Relaxed structures: MgSiO3

One point defect at a time was put into MgSiO3: O vacancy (next to 1 Si); Mg vacancy; Si vacancy. The perfect cell has 30 atoms. Its lattice was held, and the atoms relaxed.

A neutral O vacancy (next to 1 Si) in MgSiO3 (C2/m), 30-atom cell, relaxed in PBE (VASP):
29
Lattice="-1.4115 0 6.2209 -5.3913 -4.2432 0.2154 5.3913 -4.2432 -0.2154" pbc="T T T"
O 1.939 -5.682 0.914
Mg 3.865 -4.261 0.904
O 1.974 -2.829 0.925
Mg -1.526 -5.64 1.119
O -3.453 -4.218 1.13
Mg -1.529 -2.829 1.138
O -0.266 -7.072 1.344
O -0.26 -4.232 1.431
O -0.26 -1.426 1.431
Si 1.256 -7.072 1.966
Si 1.268 -4.232 1.999
Si 1.268 -1.425 1.999
O 2.946 -4.297 2.793
O -2.446 -5.604 3.008
O -2.471 -2.829 3.043
O 1.015 -5.671 3.191
O 1.105 -2.829 3.208
O -4.377 -4.23 3.407
Si -2.522 -7.072 4.264
Si -2.694 -4.239 4.252
Si -2.694 -1.419 4.252
O -1.148 -4.249 4.808
O -1.148 -1.409 4.808
Mg 0.058 -5.689 5.089
O 2.024 -4.308 5.098
Mg 0.143 -2.829 5.072
O -3.367 -5.593 5.313
Mg -5.334 -4.211 5.305
O -3.389 -2.829 5.302

A neutral Mg vacancy in MgSiO3 (C2/m), 30-atom cell, spin-polarized, relaxed in PBE (VASP):
29
Lattice="-1.4115 0 6.2209 -5.3913 -4.2432 0.2154 5.3913 -4.2432 -0.2154" pbc="T T T"
O 1.853 -5.584 0.918
Mg 3.882 -4.392 0.908
O 2.016 -2.829 0.961
Mg -1.509 -5.508 1.123
O -3.538 -4.316 1.134
O -0.281 -7.072 1.399
O -0.217 -4.065 1.374
O -0.217 -1.592 1.374
Si 1.315 -7.072 1.901
Si 1.327 -4.217 2.003
Si 1.327 -1.441 2.003
O 2.967 -4.262 2.832
O -2.424 -5.639 3.047
O -2.497 -2.829 3.014
O 1.007 -5.608 3.166
O 1.074 -2.829 3.221
O -4.384 -4.293 3.382
Si -2.706 -4.203 4.233
Si -2.706 -1.455 4.233
Si -2.672 -7.072 4.284
O -1.14 -7.072 4.844
O -1.166 -4.24 4.833
O -1.166 -1.418 4.833
Mg 0.139 -5.662 5.087
O 2.022 -4.25 5.093
O -3.435 -2.829 5.206
Mg 0.097 -2.829 5.17
O -3.369 -5.651 5.308
Mg -5.253 -4.239 5.302

A neutral Si vacancy in MgSiO3 (C2/m), 30-atom cell, spin-polarized, relaxed in PBE (VASP):
29
Lattice="-1.4115 0 6.2209 -5.3913 -4.2432 0.2154 5.3913 -4.2432 -0.2154" pbc="T T T"
O 1.944 -5.586 0.945
Mg 3.845 -4.243 0.883
O 1.944 -2.901 0.945
Mg -1.551 -5.668 1.066
O -3.311 -4.243 1.121
Mg -1.551 -2.819 1.066
O -0.19 -7.074 1.247
O -0.19 -1.413 1.247
O -0.27 -4.243 1.319
Si 1.272 -4.243 2.007
Si -4.069 -5.638 2.228
Si -4.069 -2.848 2.228
O 2.922 -4.243 2.854
O -2.467 -5.86 2.966
O -2.467 -2.627 2.966
O 0.9 -5.626 3.137
O 0.9 -2.861 3.137
O -4.504 -4.243 3.23
Si -2.706 -7.033 4.285
Si -2.706 -1.454 4.285
O -1.12 -7.116 4.855
O -1.12 -1.37 4.855
Mg 0.162 -5.689 5.117
O 2.032 -4.243 5.057
Mg 0.162 -2.797 5.117
Mg -4.946 -4.243 5.202
O -3.505 -5.932 5.364
O -1.113 -4.243 5.415
O -3.505 -2.555 5.364
